Relaxed structures: Cr2Ta2C3

In Cr2Ta2C3, one Ta atom in 10 was replaced by Zr or W. All runs used one cell of 35 atoms, in which the atoms and the lattice relaxed.

Cr2Ta2C3 (P-1), relaxed in r2SCAN:
{"group": "P-1", "cell": {"a": 3.019, "b": 5.147, "c": 5.381, "alpha": 108.62, "beta": 106.28, "gamma": 90.02}, "sites": [["C", "1a", 0, 0, 0], ["C", "2i", 0.2424, 0.7458, 0.4853], ["Cr", "2i", 0.1568, 0.3413, 0.3133], ["Ta", "2i", 0.3898, 0.1632, 0.7792]]}

Cr2Ta2C3 (P-1), relaxed in PBEsol:
{"group": "P-1", "cell": {"a": 3.0, "b": 5.117, "c": 5.358, "alpha": 108.44, "beta": 106.25, "gamma": 90.03}, "sites": [["C", "1a", 0, 0, 0], ["C", "2i", 0.2432, 0.7455, 0.4867], ["Cr", "2i", 0.1557, 0.3413, 0.311], ["Ta", "2i", 0.3891, 0.1627, 0.778]]}

Cr2Ta2C3 (P-1), relaxed in HSE06:
{"group": "P-1", "cell": {"a": 3.012, "b": 5.154, "c": 5.337, "alpha": 70.7, "beta": 73.62, "gamma": 89.99}, "sites": [["C", "1a", 0, 0, 0], ["C", "2i", 0.2411, 0.7447, 0.5181], ["Cr", "2i", 0.1605, 0.342, 0.679], ["Ta", "2i", 0.391, 0.1625, 0.2176]]}

Cr2Ta2C3 (P-1), relaxed in HSEsol:
{"group": "P-1", "cell": {"a": 2.992, "b": 5.121, "c": 5.313, "alpha": 70.69, "beta": 73.66, "gamma": 89.99}, "sites": [["C", "1a", 0, 0, 0], ["C", "2i", 0.2416, 0.7448, 0.5171], ["Cr", "2i", 0.16, 0.3417, 0.6799], ["Ta", "2i", 0.3911, 0.1638, 0.2173]]}

Zr substituting for Ta in Cr2Ta2C3 (P-1), 1 in 10, relaxed in r2SCAN:
35
Lattice="-5.1846 4.5445 0.0255 -3.4651 -4.5438 -4.8487 -1.7178 -6.0582 4.8734" pbc="T T T"
Ta -4.895 -3.043 -4.056
C -6.452 -1.548 -3.591
Cr -7.63 -3.045 -3.163
Cr -7.627 -0.002 -3.163
Cr -6.227 -4.547 -1.629
Cr -6.246 -1.522 -1.628
Cr -6.237 1.519 -1.621
C -7.425 -6.066 -1.227
C -7.423 -3.037 -1.2
C -2.233 -1.504 -1.231
C -7.425 0.003 -1.202
Ta -3.764 -6.058 -0.765
Ta -3.76 -3.016 -0.784
Ta -3.755 0.004 -0.757
Ta -8.929 -4.559 -0.737
C -5.158 -7.604 0.007
C -5.156 -4.509 0.006
C -5.185 -1.51 0.015
C -5.19 1.514 0.023
Ta -6.609 -3.015 0.817
Ta -1.424 -1.513 0.794
Ta -6.61 0 0.809
Zr -6.574 -6.059 0.898
C -2.937 -3.021 1.248
C -2.948 -6.056 1.254
C -8.156 -4.518 1.288
C -2.95 -0.001 1.257
Cr -4.14 -7.571 1.679
Cr -4.117 -4.525 1.673
Cr -4.134 -1.517 1.665
Cr -2.762 -6.059 3.217
Cr -2.754 -3.021 3.222
C -3.947 -4.539 3.639
Ta -5.471 -3.03 4.105
C -6.901 -1.518 4.894

Zr substituting for Ta in Cr2Ta2C3 (P-1), 1 in 10, relaxed in PBEsol:
35
Lattice="-5.1636 4.5132 0.0143 -3.4616 -4.5128 -4.8315 -1.7005 -6.0165 4.8448" pbc="T T T"
Ta -4.89 -3.02 -4.047
C -6.44 -1.535 -3.585
Cr -7.618 -3.025 -3.163
Cr -7.615 -0.001 -3.163
Cr -6.191 -4.514 -1.634
Cr -6.211 -1.513 -1.633
Cr -6.202 1.511 -1.627
C -7.386 -6.024 -1.234
C -7.388 -3.016 -1.21
C -2.219 -1.494 -1.23
C -7.389 0.002 -1.214
Ta -3.745 -6.017 -0.769
Ta -8.889 -4.528 -0.754
Ta -3.74 -2.996 -0.787
Ta -3.737 0.004 -0.761
C -5.139 -7.551 -0.003
C -5.137 -4.48 -0.003
C -5.164 -1.501 0.004
C -5.169 1.504 0.012
Ta -6.586 -2.996 0.8
Ta -1.422 -1.501 0.786
Ta -6.586 0 0.79
Zr -6.553 -6.017 0.873
C -2.942 -6.014 1.242
C -2.931 -3.001 1.236
C -2.944 -0.001 1.245
C -8.127 -4.49 1.264
Cr -4.128 -1.507 1.649
Cr -4.133 -7.52 1.661
Cr -4.112 -4.493 1.654
Cr -2.731 -6.016 3.194
Cr -2.722 -3.002 3.197
C -3.916 -4.508 3.611
Ta -5.436 -3.009 4.072
C -6.863 -1.507 4.855

Zr substituting for Ta in Cr2Ta2C3 (P-1), 1 in 10, relaxed in HSE06:
35
Lattice="-5.1451 4.5252 0.0587 -3.4073 -4.5243 -4.8085 -1.7379 -6.0346 4.8703" pbc="T T T"
Ta -4.818 -3.028 -4.014
C -6.366 -1.54 -3.534
Cr -7.519 -3.031 -3.099
Cr -7.514 -0.002 -3.1
Cr -6.201 -4.53 -1.583
Cr -6.218 -1.512 -1.584
Cr -6.21 1.506 -1.579
C -7.371 -6.041 -1.173
C -7.37 -3.027 -1.152
C -2.219 -1.499 -1.219
C -7.372 0.001 -1.149
Ta -3.738 -3.006 -0.752
Ta -3.745 -6.034 -0.736
Ta -8.871 -4.541 -0.674
Ta -3.735 0.004 -0.724
C -5.125 -7.572 0.046
C -5.121 -4.493 0.043
C -5.145 -1.505 0.049
C -5.15 1.507 0.057
Ta -1.403 -1.507 0.798
Zr -6.522 -6.033 0.937
Ta -6.552 -3.002 0.857
Ta -6.552 -0.002 0.852
C -2.925 -6.031 1.275
C -8.091 -4.499 1.34
C -2.913 -3.01 1.268
C -2.923 -0.001 1.277
Cr -4.091 -7.54 1.706
Cr -4.069 -4.509 1.696
Cr -4.084 -1.512 1.691
Cr -2.793 -6.034 3.225
Cr -2.787 -3.006 3.227
C -3.952 -4.521 3.647
Ta -5.471 -3.019 4.129
C -6.881 -1.514 4.926

W substituting for Ta in Cr2Ta2C3 (P-1), 1 in 10, relaxed in r2SCAN:
35
Lattice="-5.1582 4.5219 0.0058 -3.4676 -4.5234 -4.8425 -1.6909 -6.0281 4.8442" pbc="T T T"
C -3.47 -4.52 -4.837
Ta -4.877 -3.005 -4.042
C -6.394 -1.498 -3.608
Cr -7.579 -3.014 -3.187
Cr -7.568 -0.001 -3.191
Cr -6.188 1.514 -1.654
Cr -6.196 -4.528 -1.639
Cr -6.183 -1.511 -1.65
C -7.386 -6.025 -1.222
C -7.376 -3.014 -1.223
C -2.223 -1.51 -1.227
C -7.37 0 -1.229
Ta -3.73 -6.029 -0.801
Ta -8.909 -4.515 -0.796
Ta -3.734 -3.017 -0.79
Ta -3.738 0 -0.78
C -5.17 -7.517 0.009
C -5.167 -4.541 0.01
C -5.157 -1.512 0.006
C -5.156 1.507 0.008
W -6.604 -6.03 0.752
Ta -6.57 -3.028 0.804
Ta -1.413 -1.51 0.799
Ta -6.572 -0.001 0.806
C -2.936 -6.03 1.228
C -8.094 -4.526 1.233
C -2.942 -3.021 1.236
C -2.932 -0.002 1.237
Cr -4.128 -7.532 1.649
Cr -4.136 -4.527 1.655
Cr -4.129 -1.509 1.66
Cr -2.73 -6.025 3.193
Cr -2.734 -3.015 3.2
C -3.918 -4.52 3.623
Ta -5.442 -3.015 4.051

W substituting for Ta in Cr2Ta2C3 (P-1), 1 in 10, relaxed in PBEsol:
35
Lattice="-5.1349 4.4956 -0.0047 -3.462 -4.4973 -4.828 -1.6735 -5.9931 4.819" pbc="T T T"
C -3.463 -4.494 -4.824
Ta -4.868 -2.99 -4.037
C -6.379 -1.49 -3.606
Cr -7.562 -2.996 -3.187
Cr -7.553 -0.001 -3.191
Cr -6.146 -1.5 -1.657
Cr -6.151 1.501 -1.661
Cr -6.161 -4.501 -1.647
C -7.349 -5.99 -1.233
C -7.338 -2.996 -1.235
C -2.207 -1.503 -1.227
C -7.332 0 -1.238
Ta -3.711 -5.993 -0.802
Ta -8.867 -4.487 -0.806
Ta -3.716 -3.001 -0.79
Ta -3.718 -0.001 -0.783
C -5.148 -7.472 -0.001
C -5.145 -4.515 0.001
C -5.134 -1.502 -0.004
C -5.132 1.498 -0.003
W -6.577 -5.994 0.734
Ta -6.545 -3.008 0.783
Ta -1.41 -1.502 0.789
Ta -6.546 -0.001 0.786
C -2.928 -5.995 1.218
C -8.062 -4.5 1.211
C -2.934 -3.003 1.226
C -2.923 -0.002 1.227
Cr -4.116 -7.488 1.637
Cr -4.126 -4.502 1.643
Cr -4.118 -1.499 1.645
Cr -2.699 -5.991 3.172
Cr -2.705 -2.996 3.178
C -3.884 -4.494 3.597
Ta -5.403 -2.997 4.026

W substituting for Ta in Cr2Ta2C3 (P-1), 1 in 10, relaxed in HSE06:
35
Lattice="-5.1323 4.4935 0.0282 -3.427 -4.4926 -4.7987 -1.7043 -5.9911 4.828" pbc="T T T"
C -3.431 -4.489 -4.793
Ta -4.826 -2.98 -3.991
C -6.341 -1.483 -3.552
Cr -7.507 -2.993 -3.134
Cr -7.498 0 -3.139
Cr -6.177 -4.493 -1.6
Cr -6.164 -1.508 -1.61
Cr -6.171 1.513 -1.615
C -7.342 -5.987 -1.18
C -7.337 -2.995 -1.181
C -2.21 -1.498 -1.211
C -7.327 0 -1.194
Ta -3.71 -5.991 -0.784
Ta -8.869 -4.486 -0.751
Ta -3.719 -2.999 -0.77
Ta -3.726 -0.001 -0.769
C -5.142 -7.467 0.033
C -5.137 -4.512 0.033
C -5.13 -1.503 0.032
C -5.13 1.498 0.032
W -6.56 -5.989 0.778
Ta -6.529 -3.01 0.839
Ta -1.404 -1.499 0.806
Ta -6.529 0 0.836
C -2.921 -5.992 1.237
C -2.932 -3.004 1.248
C -2.922 0 1.245
C -8.058 -4.497 1.271
Cr -4.096 -7.478 1.661
Cr -4.102 -4.506 1.667
Cr -4.093 -1.497 1.672
Cr -2.748 -5.987 3.189
Cr -2.757 -3.003 3.196
C -3.918 -4.496 3.622
Ta -5.443 -2.997 4.055

W substituting for Ta in Cr2Ta2C3 (P-1), 1 in 10, relaxed in HSEsol:
35
Lattice="-5.1108 4.4626 0.0261 -3.415 -4.4623 -4.7693 -1.6949 -5.9495 4.7949" pbc="T T T"
C -3.419 -4.459 -4.764
Ta -4.81 -2.961 -3.961
C -6.322 -1.474 -3.534
Cr -7.481 -2.973 -3.12
Cr -7.474 -0.001 -3.123
Cr -6.147 -4.463 -1.591
Cr -6.133 -1.497 -1.601
Cr -6.142 1.502 -1.605
C -7.308 -5.946 -1.176
C -7.301 -2.975 -1.177
C -2.196 -1.488 -1.204
C -7.292 0 -1.188
Ta -3.693 -5.949 -0.788
Ta -8.829 -4.455 -0.758
Ta -3.703 -2.978 -0.773
Ta -3.708 -0.001 -0.774
C -5.121 -7.415 0.03
C -5.117 -4.483 0.031
C -5.109 -1.492 0.029
C -5.109 1.488 0.029
W -6.537 -5.949 0.78
Ta -6.504 -2.989 0.836
Ta -1.4 -1.489 0.806
Ta -6.505 0 0.835
C -2.913 -5.951 1.227
C -2.924 -2.983 1.238
C -2.914 0 1.235
C -8.029 -4.465 1.258
Cr -4.083 -7.426 1.646
Cr -4.089 -4.475 1.652
Cr -4.081 -1.487 1.657
Cr -2.729 -5.945 3.169
Cr -2.739 -2.98 3.176
C -3.895 -4.464 3.597
Ta -5.415 -2.975 4.018
